Relaxed structures: Mg2BN2Br

Hydrostatic pressure was applied to Mg2BN2Br. The atoms and the lattice relaxed at each pressure.

Mg2BN2Br (C2/c), relaxed in r2SCAN (our DFT code):
{"group": "C2/c", "cell": {"a": 9.143, "b": 6.618, "c": 6.49, "beta": 109.35}, "sites": [["B", "4e", 0, 0.1131, 0.25], ["Br", "4e", 0, 0.3693, 0.75], ["Mg", "8f", 0.2421, 0.103, 0.6638], ["N", "8f", 0.1549, 0.1126, 0.3221]]}

Mg2BN2Br (C2/c), relaxed in LAK (VASP):
{"group": "C2/c", "cell": {"a": 9.165, "b": 6.62, "c": 6.533, "beta": 109.35}, "sites": [["B", "4e", 0, 0.1132, 0.25], ["Br", "4e", 0, 0.3713, 0.75], ["Mg", "8f", 0.2436, 0.0997, 0.6604], ["N", "8f", 0.1549, 0.1129, 0.3209]]}

Mg2BN2Br (C2/c), at 2 GPa, relaxed in r2SCAN (our DFT code):
{"group": "C2/c", "cell": {"a": 9.108, "b": 6.588, "c": 6.387, "beta": 109.9}, "sites": [["B", "4e", 0, 0.1111, 0.25], ["Br", "4e", 0, 0.3684, 0.75], ["Mg", "8f", 0.2441, 0.1047, 0.6682], ["N", "8f", 0.1555, 0.1113, 0.3221]]}

Mg2BN2Br (C2/c), at 2 GPa, relaxed in PBEsol (our DFT code):
{"group": "C2/c", "cell": {"a": 9.122, "b": 6.59, "c": 6.334, "beta": 110.42}, "sites": [["B", "4e", 0, 0.1087, 0.75], ["Br", "4e", 0, 0.3669, 0.25], ["Mg", "8f", 0.2463, 0.1062, 0.1725], ["N", "8f", 0.1564, 0.1099, 0.8226]]}

Mg2BN2Br (C2/c), at 2 GPa, relaxed in LAK (VASP):
{"group": "C2/c", "cell": {"a": 9.126, "b": 6.582, "c": 6.441, "beta": 109.69}, "sites": [["B", "4e", 0, 0.1119, 0.25], ["Br", "4e", 0, 0.3702, 0.75], ["Mg", "8f", 0.245, 0.1008, 0.6635], ["N", "8f", 0.1554, 0.1121, 0.3208]]}

Mg2BN2Br (C2/c), at 4 GPa, relaxed in r2SCAN (our DFT code):
{"group": "C2/c", "cell": {"a": 9.086, "b": 6.572, "c": 6.279, "beta": 110.78}, "sites": [["B", "4e", 0, 0.1081, 0.75], ["Br", "4e", 0, 0.3676, 0.25], ["Mg", "8f", 0.2469, 0.1072, 0.1742], ["N", "8f", 0.1563, 0.1092, 0.8221]]}

Mg2BN2Br (C2/c), at 4 GPa, relaxed in PBEsol (our DFT code):
{"group": "C2/c", "cell": {"a": 9.119, "b": 6.597, "c": 6.192, "beta": 112.12}, "sites": [["B", "4e", 0, 0.1033, 0.75], ["Br", "4e", 0, 0.366, 0.25], ["Mg", "8f", 0.2489, 0.3893, 0.817], ["N", "8f", 0.1575, 0.1062, 0.8224]]}

Mg2BN2Br (C2/c), at 4 GPa, relaxed in LAK (VASP):
{"group": "C2/c", "cell": {"a": 9.094, "b": 6.559, "c": 6.349, "beta": 110.24}, "sites": [["B", "4e", 0, 0.1097, 0.25], ["Br", "4e", 0, 0.3696, 0.75], ["Mg", "8f", 0.2467, 0.1033, 0.6686], ["N", "8f", 0.1561, 0.1104, 0.3215]]}

Mg2BN2Br (C2/c), at 8 GPa, relaxed in r2SCAN (our DFT code):
{"group": "C2/c", "cell": {"a": 9.078, "b": 6.586, "c": 6.044, "beta": 113.86}, "sites": [["B", "4e", 0, 0.0991, 0.75], ["Br", "4e", 0, 0.3656, 0.25], ["Mg", "8f", 0.2446, 0.3849, 0.8069], ["N", "8f", 0.1582, 0.103, 0.8216]]}

Mg2BN2Br (C2/c), at 8 GPa, relaxed in PBEsol (our DFT code):
{"group": "C2/c", "cell": {"a": 9.114, "b": 6.611, "c": 5.954, "beta": 115.5}, "sites": [["B", "4e", 0, 0.0936, 0.75], ["Br", "4e", 0, 0.3633, 0.25], ["Mg", "8f", 0.2393, 0.3811, 0.7962], ["N", "8f", 0.1596, 0.0997, 0.8215]]}

Mg2BN2Br (C2/c), at 8 GPa, relaxed in LAK (VASP):
{"group": "C2/c", "cell": {"a": 9.057, "b": 6.528, "c": 6.175, "beta": 111.8}, "sites": [["B", "4e", 0, 0.1054, 0.75], ["Br", "4e", 0, 0.3674, 0.25], ["Mg", "8f", 0.2487, 0.3933, 0.8225], ["N", "8f", 0.1572, 0.1077, 0.8202]]}
